Relaxed structures: NaLi2PS4

In NaLi2PS4, one S atom in 16 was replaced by As, Se or Te. All runs used one cell of 32 atoms, in which the atoms and the lattice relaxed.

NaLi2PS4 (I-4), relaxed in PBE (GPAW):
{"group": "I-4", "cell": {"a": 5.668, "c": 11.056}, "sites": [["Li", "2b", 0, 0, 0.5], ["Li", "2d", 0, 0.5, 0.75], ["Na", "2c", 0, 0.5, 0.25], ["P", "2a", 0, 0, 0], ["S", "8g", 0.1917, 0.7698, 0.893]]}

As substituting for S in NaLi2PS4 (I-4), 1 in 16, spin-polarized, relaxed in PBE (GPAW):
32
Lattice="5.5948 5.6145 -0.0523 -5.7399 5.759 0.0424 -5.7603 0.0629 11.1946" pbc="T T T"
Li -2.865 2.875 0.025
S -1.165 4.437 1.163
S -4.524 7.024 1.179
S 1.035 6.994 1.194
S -1.172 10.084 1.19
Li 0.024 2.849 2.476
Na 2.702 5.492 2.723
Li -0.127 8.509 2.776
Na -2.946 5.593 2.852
As -1.405 1.845 4.405
S 1.299 3.825 4.429
S -1.751 7.49 4.381
S -4.341 4.008 4.507
P -2.976 2.929 5.644
Li -0.223 5.747 5.598
P -3.038 8.541 5.613
Li -5.752 5.686 5.72
S -4.054 1.585 6.821
S -1.907 4.247 6.846
S -7.576 4.27 6.826
S -4.043 7.234 6.855
Na -5.851 8.598 8.288
Na -5.807 2.931 8.376
Li -8.676 5.802 8.418
Li -2.967 5.735 8.462
S -4.513 4.66 10.014
S -1.423 6.804 9.998
S -7.087 6.88 9.963
S -4.596 10.314 9.964
P -11.444 5.819 11.218
P -5.814 5.78 11.166
Li -8.599 8.605 11.156

Se substituting for S in NaLi2PS4 (I-4), 1 in 16, relaxed in PBE (GPAW):
32
Lattice="5.6936 5.6819 -0.0188 -5.6992 5.6874 0.0214 -5.736 0.0054 11.1005" pbc="T T T"
Li -2.839 2.847 0.019
S -1.081 4.398 1.178
S -4.559 6.979 1.186
S 1.078 7.015 1.17
S -1.054 10.047 1.172
Li 0.074 2.875 2.695
Na 2.767 5.555 2.656
Na -2.855 5.643 2.807
Li -0.013 8.521 2.794
Se -1.558 1.705 4.267
S 1.492 3.945 4.398
S -4.234 3.968 4.411
S -1.591 7.458 4.366
P -2.926 2.875 5.582
Li -5.702 5.658 5.615
Li -0.044 5.716 5.559
P -2.884 8.539 5.573
S -3.997 1.563 6.772
S -7.485 4.153 6.78
S -1.808 4.166 6.75
S -3.956 7.228 6.764
Li -8.588 5.69 8.332
Li -2.877 5.7 8.345
Na -5.727 8.538 8.312
Na -5.738 2.861 8.372
S -4.412 4.615 9.927
S -7.033 6.779 9.886
S -1.337 6.779 9.918
S -4.421 10.287 9.898
P -11.409 5.69 11.114
P -5.733 5.707 11.089
Li -8.543 8.505 11.08

Te substituting for S in NaLi2PS4 (I-4), 1 in 16, relaxed in PBE (GPAW):
32
Lattice="5.7337 5.7032 -0.0488 -5.7675 5.737 0.0545 -5.8524 0.0228 11.114" pbc="T T T"
Li -2.818 2.857 0.075
S 1.057 7.11 1.148
S -1.057 4.468 1.185
S -4.533 7.025 1.192
S -1.022 10.121 1.183
Na 2.59 5.334 2.407
Li 0.167 2.911 2.602
Li -0.047 8.571 2.833
Na -2.905 5.612 2.855
Te -1.678 1.632 4.098
S 1.43 3.976 4.433
S -1.71 7.539 4.368
S -4.394 4.057 4.493
P -3.079 2.942 5.633
Li -0.126 5.813 5.574
P -2.989 8.613 5.604
Li -5.793 5.681 5.717
S -4.136 1.631 6.845
S -7.627 4.199 6.848
S -1.906 4.21 6.776
S -4.041 7.294 6.807
Na -5.833 8.631 8.305
Li -8.761 5.751 8.351
Li -2.95 5.762 8.374
Na -5.861 2.946 8.452
S -7.14 6.828 9.844
S -1.381 6.827 9.931
S -4.525 10.366 9.911
S -4.486 4.693 9.976
P -5.843 5.796 11.087
Li -8.6 8.511 11.068
P -11.54 5.759 11.158
